Crystal record: Ag2SiTe3 (P21/c)

Ag2SiTe3 was modelled from Ag2SiS3 (P21/c) by replacing S by Te.

We optimised the atoms and lattice with plane-wave PBEsol in our DFT code, keeping the symmetry. We then ran the hybrid HSE06 (VASP) and the hybrid HSEsol+SOC (our DFT code) on the result. For comparison we relaxed it with the machine-learned potential SevenNet-0.

Computing times, on virtual CPUs of a shared AMD EPYC server
Method | k-points | One run
PBEsol (our DFT code) | 4×3×2 | 99 s on 2 CPUs
r2SCAN (our DFT code) | 4×3×2 | 2 min on 2 CPUs
mTASK (VASP) | 4×3×2 | not given
HSE06 (VASP) | 2×2×1 | not given
HSEsol+SOC (our DFT code) | 2×2×1 | 3.2 min on 8 CPUs
SevenNet-0 | n/a | under 1 s on 1 CPU
One run is the wall time to compute the 24-atom cell from scratch, at fixed geometry with those k-points, plus any analysis of its bands, orbitals and charges, which differs between methods.

HSEsol is HSE06's screened hybrid on PBEsol in place of PBE.

data_Ag2SiTe3
_symmetry_space_group_name_H-M 'P21/c'
_symmetry_Int_Tables_number 14
_cell_length_a 7.088
_cell_length_b 7.264
_cell_length_c 14.638
_cell_angle_alpha 90
_cell_angle_beta 117.36
_cell_angle_gamma 90
loop_
_atom_site_label
_atom_site_fract_x
_atom_site_fract_y
_atom_site_fract_z
Si1 0.3366 0.1517 0.0015
Te1 0.0093 0.2373 0.3467
Te2 0.3334 0.8003 0.0248
Te3 0.3888 0.3075 0.1627
Ag1 0.0156 0.8483 0.3481
Ag2 0.2557 0.0458 0.2636

Si has 4 Te at 2.49 to 2.58 Å.

Property | Method and value
Band gap (eV) | PBEsol gives 0.43, HSE06 gives 1.06, HSEsol+SOC gives 0.82
Formation energy (eV/atom) | PBEsol gives −0.022, SevenNet-0 gives −0.098
Volume per atom (Å³) | PBEsol gives 27.89, SevenNet-0 gives 29.82
Bulk modulus (GPa) | PBEsol gives 33, SevenNet-0 gives 25
Harmonic-mean electron mass (m_e) | PBEsol gives 0.494
Shear modulus (GPa) | PBEsol gives 13, SevenNet-0 gives 8
Debye temperature from elasticity (K) | PBEsol gives 159, SevenNet-0 gives 130
Highest TO phonon at Γ (cm⁻¹) | PBEsol gives 368, SevenNet-0 gives 330

In PBEsol the gap is indirect; the valence edge is mainly Te p.

At 0 K, PBEsol finds no imaginary vibration at the zone centre.